Relaxed structures: V2O5

The amount of N in V2O5 was varied, by putting it in place of one O atom (site 1 of 3) in cells of 42, 28 and 14 atoms. In each cell the atoms and the lattice relaxed.

V2O5 (C2/c), relaxed in HSE06:
{"group": "C2/c", "cell": {"a": 11.762, "b": 4.644, "c": 5.391, "beta": 103.71}, "sites": [["O", "4e", 0, 0.1204, 0.25], ["O", "8f", 0.1104, 0.436, 0.9875], ["O", "8f", 0.2037, 0.0655, 0.6326], ["V", "8f", 0.1419, 0.2391, 0.2378]]}

V2O5 (C2/c), relaxed in HSE12:
{"group": "C2/c", "cell": {"a": 11.726, "b": 4.631, "c": 5.377, "beta": 103.82}, "sites": [["O", "4e", 0, 0.1204, 0.25], ["O", "8f", 0.1103, 0.435, 0.9872], ["O", "8f", 0.2038, 0.066, 0.6323], ["V", "8f", 0.1419, 0.2388, 0.2374]]}

N substituting for O (site 1 of 3) in V2O5 (C2/c), 3.33% N, spin-polarized, relaxed in HSE06:
42
Lattice="-1.2453 -4.6322 5.2073 4.6539 2.3444 5.2329 -7.191 2.3841 5.2568" pbc="T T T"
O -0.338 -0.58 1.279
O -0.944 0.609 3.95
V 0.818 1.157 3.871
V -2.562 1.164 3.985
O 2.398 2.015 4.543
O -3.491 -0.286 4.566
O 0.024 -1.962 5.167
O -2.56 -2.609 5.281
O -2.58 2.063 5.298
O 0.993 0.341 5.918
O -4.972 2.672 5.945
V 0.096 -1.078 6.475
V -5.86 1.261 6.487
V -3.28 -1.062 6.602
O -1.596 -0.512 6.562
V 2.608 1.244 6.596
O 1.784 -1.998 7.123
O -4.123 0.339 7.175
O 1.791 2.651 7.162
O -0.547 -2.552 7.77
O -6.466 -0.238 7.787
O -0.542 2.074 7.778
O -3.219 -2.006 7.912
O 2.684 0.304 7.907
O -3.274 2.672 7.9
O -5.571 -2.584 8.516
O 0.346 -0.245 8.533
O -5.643 2.12 8.534
V -6.328 -1.156 9.101
V -0.354 1.193 9.108
V 2.112 -1.183 9.205
N -2.228 0.67 9.241
V -3.903 1.196 9.17
O -4.845 -0.314 9.8
O -1.2 -1.945 10.4
O -1.211 2.687 10.417
O -3.86 2.059 10.523
O -0.269 0.369 11.166
V -1.177 -1.037 11.707
V -4.567 -1.016 11.8
O -2.856 -0.493 11.758
O -3.471 0.652 14.415

N substituting for O (site 1 of 3) in V2O5 (C2/c), 3.33% N, spin-polarized, relaxed in r2SCAN:
42
Lattice="-1.2639 -4.6576 5.1875 4.6743 2.3246 5.1722 -7.2173 2.3376 5.2031" pbc="T T T"
O -0.328 -0.554 1.28
V 0.762 1.13 3.835
O -0.953 0.551 3.9
V -2.612 1.129 3.939
O -3.51 -0.312 4.521
O 2.419 1.999 4.487
O 0.03 -2.016 5.101
O -2.587 -2.615 5.29
O -2.595 2.047 5.279
O 0.995 0.318 5.866
O -4.98 2.638 5.885
V 0.112 -1.11 6.437
V -5.857 1.217 6.436
V -3.268 -1.109 6.546
O -1.594 -0.522 6.519
V 2.653 1.213 6.527
O 1.78 -2.011 7.08
O -4.156 0.313 7.11
O 1.788 2.641 7.088
O -0.578 -2.605 7.686
O -6.518 -0.295 7.691
O -0.562 2.017 7.657
O -3.229 -2.044 7.885
O 2.714 0.283 7.866
O -3.266 2.625 7.862
O -5.598 -2.653 8.465
O 0.368 -0.317 8.458
O -5.64 2.032 8.457
V -6.423 -1.208 9.035
V -0.427 1.136 9.018
V 2.073 -1.227 9.125
N -2.236 0.572 9.128
V -3.947 1.128 9.103
O -4.856 -0.354 9.709
O -1.206 -2.028 10.28
O -1.208 2.612 10.275
O -3.882 2.011 10.472
O -0.28 0.315 11.067
V -1.167 -1.102 11.615
V -4.559 -1.099 11.71
O -2.863 -0.536 11.666
O -3.491 0.546 14.279

N substituting for O (site 1 of 3) in V2O5 (C2/c), 5% N, spin-polarized, relaxed in HSE06:
28
Lattice="5.9294 -2.3227 -0.0081 -1.2529 4.6609 5.2281 -1.2697 -4.6737 5.2352" pbc="T T T"
V 1.395 -1.099 1.263
O -0.302 -0.582 1.322
O 3.063 -2.042 1.911
O 0.698 -2.662 2.557
O 3.988 0.32 2.654
O 1.653 -0.363 3.269
N 4.997 -1.693 3.832
V 0.725 -3.583 3.861
V 0.737 1.171 3.917
V 3.099 -1.185 3.968
O 2.399 -2.659 4.554
O 2.495 2.049 4.557
O 0.068 -2.046 5.171
O 0.104 2.627 5.177
O 3.338 -4.946 5.293
O 3.309 -0.322 5.303
O 0.976 -4.373 5.934
O 0.98 0.298 5.903
V 0.128 -1.119 6.475
O -1.563 -0.57 6.526
V 2.67 -3.441 6.588
V 2.685 1.217 6.594
O 1.782 -2.033 7.149
O -0.567 -2.64 7.793
O 2.718 0.297 7.898
O 0.367 -0.33 8.539
V 2.024 -1.219 9.22
O -2.198 0.552 9.155

N substituting for O (site 1 of 3) in V2O5 (C2/c), 5% N, spin-polarized, relaxed in PBEsol:
28
Lattice="5.9552 -2.3211 -0.0026 -1.2512 4.6642 5.1533 -1.2622 -4.6487 5.1366" pbc="T T T"
V 1.384 -1.104 1.263
O -0.311 -0.545 1.298
O 3.064 -2.014 1.884
O 0.711 -2.613 2.482
O 3.993 0.289 2.653
O 1.651 -0.343 3.227
V 0.745 -3.559 3.817
N 5.021 -1.703 3.787
V 3.204 -1.179 3.895
V 0.751 1.144 3.862
O 2.418 -2.657 4.478
O 2.488 2.03 4.492
O 0.081 -2.045 5.051
O 0.109 2.619 5.072
O 3.365 -4.913 5.228
O 3.342 -0.286 5.26
O 1.004 -4.327 5.822
O 1.007 0.332 5.808
V 0.122 -1.104 6.387
O -1.566 -0.53 6.41
V 2.687 -3.424 6.453
V 2.703 1.235 6.475
O 1.798 -1.999 7.036
O -0.535 -2.586 7.624
O 2.732 0.287 7.807
O 0.383 -0.315 8.398
V 2.071 -1.197 9.048
O -2.191 0.55 9.008

N substituting for O (site 1 of 3) in V2O5 (C2/c), 5% N, spin-polarized, relaxed in r2SCAN:
28
Lattice="5.9559 -2.3252 -0.0164 -1.2655 4.6669 5.191 -1.276 -4.6614 5.1835" pbc="T T T"
V 1.387 -1.104 1.252
O -0.312 -0.548 1.309
O 3.066 -2.023 1.888
O 0.695 -2.639 2.496
O 4.002 0.307 2.666
O 1.654 -0.344 3.248
V 0.737 -3.567 3.829
N 5.011 -1.733 3.812
V 3.172 -1.181 3.934
V 0.748 1.159 3.869
O 2.403 -2.661 4.505
O 2.476 2.031 4.514
O 0.057 -2.037 5.087
O 0.087 2.634 5.098
O 3.358 -4.94 5.268
O 3.336 -0.311 5.299
O 0.983 -4.345 5.872
O 0.984 0.323 5.853
V 0.112 -1.108 6.42
V 2.676 -3.434 6.517
O -1.581 -0.533 6.465
V 2.688 1.228 6.532
O 1.782 -2.01 7.083
O -0.575 -2.624 7.678
O 2.719 0.297 7.865
O 0.355 -0.322 8.463
V 2.046 -1.208 9.127
O -2.219 0.54 9.081

N substituting for O (site 1 of 3) in V2O5 (C2/c), 10% N, spin-polarized, relaxed in HSE06:
14
Lattice="0 4.6774 0 1.2818 0 -5.2333 -5.9369 -2.3387 0.0336" pbc="T T T"
O -0.06 2.008 -5.131
O -2.413 2.638 -4.524
V -3.277 1.231 -3.965
V -0.737 3.57 -3.852
O 0.961 4.104 -3.925
O -1.601 0.3 -3.292
O -3.954 -0.331 -2.686
O -0.699 2.645 -2.546
O -3.033 2.006 -1.935
V -3.848 -1.194 -1.344
N 0.32 0.613 -1.308
V -1.448 1.145 -1.239
O -2.263 -0.333 -0.648
O -4.597 0.307 -0.037

N substituting for O (site 1 of 3) in V2O5 (C2/c), 10% N, spin-polarized, relaxed in PBEsol:
14
Lattice="0 4.6695 0 1.266 0 -5.1361 -5.9799 -2.3347 0.0041" pbc="T T T"
O -0.094 2.038 -5.021
O -2.44 2.648 -4.459
V -3.329 1.225 -3.886
O 0.949 4.121 -3.852
V -0.752 3.559 -3.814
O -1.641 0.314 -3.241
O -3.987 -0.297 -2.679
O -0.728 2.616 -2.477
O -3.077 1.989 -1.916
V -3.91 -1.205 -1.313
N 0.316 0.604 -1.284
V -1.437 1.13 -1.251
O -2.27 -0.346 -0.648
O -4.619 0.282 -0.087

N substituting for O (site 1 of 3) in V2O5 (C2/c), 10% N, spin-polarized, relaxed in r2SCAN:
14
Lattice="0 4.6783 0 1.2867 0 -5.1848 -5.9779 -2.3391 0.0287" pbc="T T T"
O -0.061 2.018 -5.053
O -2.428 2.65 -4.484
V -3.31 1.229 -3.924
O 0.965 4.129 -3.889
V -0.738 3.568 -3.825
O -1.62 0.311 -3.265
O -3.987 -0.321 -2.696
O -0.704 2.64 -2.489
O -3.058 1.997 -1.919
V -3.889 -1.196 -1.329
N 0.322 0.585 -1.296
V -1.446 1.144 -1.235
O -2.276 -0.342 -0.645
O -4.63 0.3 -0.075

N substituting for O (site 1 of 3) in V2O5 (C2/c), 10% N, spin-polarized, relaxed in HSE12:
14
Lattice="0 4.6648 0 1.283 0 -5.2177 -5.9203 -2.3324 0.0389" pbc="T T T"
O -0.054 1.998 -5.113
O -2.401 2.634 -4.51
V -3.264 1.23 -3.951
O 0.962 4.093 -3.913
V -0.732 3.562 -3.837
O -1.594 0.301 -3.278
O -3.942 -0.334 -2.674
O -0.693 2.643 -2.537
O -3.021 1.999 -1.929
V -3.835 -1.192 -1.338
N 0.321 0.606 -1.304
V -1.443 1.141 -1.232
O -2.258 -0.333 -0.641
O -4.585 0.311 -0.033
